Relaxed structures: NaTi2O4

One point defect at a time was put into NaTi2O4: Na vacancy; Ti vacancy; N interstitial. The perfect cell has 28 atoms. Its lattice was held, and the atoms relaxed.

A neutral Na vacancy in NaTi2O4 (Fd-3m), 28-atom cell, relaxed in r2SCAN (VASP):
{"group": "P-4m2", "cell": {"a": 6.112, "c": 8.643}, "sites": [["Na", "1b", 0.5, 0.5, 0], ["Na", "2g", 0, 0.5, 0.253], ["O", "4j", 0, 0.2134, 0.1056], ["O", "4j", 0, 0.2865, 0.6417], ["O", "4k", 0.2126, 0.5, 0.8547], ["O", "4k", 0.2892, 0.5, 0.393], ["Ti", "4j", 0, 0.2469, 0.8688], ["Ti", "4k", 0.2451, 0.5, 0.6213]]}

A neutral Na vacancy in NaTi2O4 (Fd-3m), 28-atom cell, relaxed in PBEsol (VASP):
{"group": "P-4m2", "cell": {"a": 6.092, "c": 8.615}, "sites": [["Na", "1b", 0.5, 0.5, 0], ["Na", "2g", 0, 0.5, 0.2526], ["O", "4j", 0, 0.2128, 0.1055], ["O", "4j", 0, 0.286, 0.6413], ["O", "4k", 0.2121, 0.5, 0.8543], ["O", "4k", 0.2896, 0.5, 0.3932], ["Ti", "4j", 0, 0.2467, 0.8683], ["Ti", "4k", 0.2448, 0.5, 0.621]]}

A neutral Ti vacancy in NaTi2O4 (Fd-3m), 28-atom cell, relaxed in r2SCAN (VASP):
{"group": "P2/m", "cell": {"a": 6.112, "b": 6.112, "c": 8.643, "beta": 90.0}, "sites": [["Na", "2m", 0.2375, 0, 0.1222], ["Na", "2n", 0.2457, 0.5, 0.3763], ["O", "2m", 0.074, 0, 0.7712], ["O", "2m", 0.4812, 0, 0.7324], ["O", "2n", 0.0444, 0.5, 0.7695], ["O", "2n", 0.4695, 0.5, 0.7761], ["O", "4o", 0.2498, 0.2946, 0.9899], ["O", "4o", 0.2803, 0.2277, 0.5335], ["Ti", "1b", 0, 0.5, 0], ["Ti", "1e", 0.5, 0.5, 0], ["Ti", "1g", 0.5, 0, 0.5], ["Ti", "4o", 0.2537, 0.2427, 0.741]]}

A neutral Ti vacancy in NaTi2O4 (Fd-3m), 28-atom cell, relaxed in PBEsol (VASP):
{"group": "P2/m", "cell": {"a": 6.092, "b": 6.092, "c": 8.615, "beta": 90.0}, "sites": [["Na", "2m", 0.2361, 0, 0.122], ["Na", "2n", 0.2448, 0.5, 0.3762], ["O", "2m", 0.0758, 0, 0.7713], ["O", "2m", 0.4825, 0, 0.7323], ["O", "2n", 0.0459, 0.5, 0.7696], ["O", "2n", 0.4702, 0.5, 0.7761], ["O", "4o", 0.2499, 0.2949, 0.9899], ["O", "4o", 0.2799, 0.2268, 0.5337], ["Ti", "1b", 0, 0.5, 0], ["Ti", "1e", 0.5, 0.5, 0], ["Ti", "1g", 0.5, 0, 0.5], ["Ti", "4o", 0.2552, 0.2427, 0.7415]]}

A neutral N interstitial in NaTi2O4 (Fd-3m), 28-atom cell, relaxed in r2SCAN (VASP):
29
Lattice="0 -4.3215 -4.3215 0 -4.3215 4.3215 -8.643 0 0" pbc="T T T"
O -5.199 -3.388 -3.363
Ti -3.163 -3.31 -3.286
Ti -5.38 -5.362 -3.148
O -1.194 -3.09 -3.066
O -7.454 -5.53 -3.036
Na -2.223 -6.427 -2.082
Na -6.499 -2.159 -2.134
O -4.423 -5.703 -1.357
O -3.101 -3.13 -1.284
O -7.454 -7.382 -1.184
O -1.279 -1.26 -1.236
Ti -1.112 -3.236 -1.059
Ti -3.284 -1.139 -1.115
Ti -5.38 -7.494 -1.017
Ti -7.582 -5.378 -1.032
N -5.709 -5.365 -1.019
O -0.923 -5.237 -0.891
O -5.307 -0.879 -0.854
O -7.792 -3.337 -0.849
Na -0.021 -0.04 -0.016
Na -4.224 -4.123 0.223
O -3.335 -0.977 0.806
O -7.792 -5.195 1.009
O -0.995 -3.376 0.97
Ti -1.112 -5.404 1.109
Ti -7.662 -3.2 1.146
O -3.101 -5.63 1.215
O -5.639 -3.016 1.33
O -3.335 -3.54 3.369

A neutral N interstitial in NaTi2O4 (Fd-3m), 28-atom cell, relaxed in PBEsol (VASP):
29
Lattice="0 -4.3075 -4.3075 0 -4.3075 4.3075 -8.6151 0 0" pbc="T T T"
O -5.173 -3.374 -3.349
Ti -3.153 -3.303 -3.279
Ti -5.366 -5.346 -3.142
O -1.192 -3.081 -3.057
O -7.43 -5.512 -3.022
Na -2.205 -6.406 -2.075
Na -6.48 -2.153 -2.129
O -4.411 -5.678 -1.347
O -3.089 -3.128 -1.287
O -7.43 -7.354 -1.181
O -1.281 -1.258 -1.234
Ti -1.109 -3.229 -1.058
Ti -3.271 -1.14 -1.116
Ti -5.366 -7.474 -1.015
Ti -7.547 -5.357 -1.025
N -5.688 -5.348 -1.016
O -0.916 -5.217 -0.886
O -7.765 -3.325 -0.841
O -5.295 -0.873 -0.848
Na -0.021 -0.042 -0.018
Na -4.198 -4.091 0.241
O -3.334 -0.98 0.802
O -7.765 -5.172 1.007
O -0.996 -3.369 0.963
Ti -1.109 -5.389 1.103
Ti -7.648 -3.188 1.144
O -3.089 -5.619 1.204
O -5.625 -3.001 1.331
O -3.334 -3.53 3.352
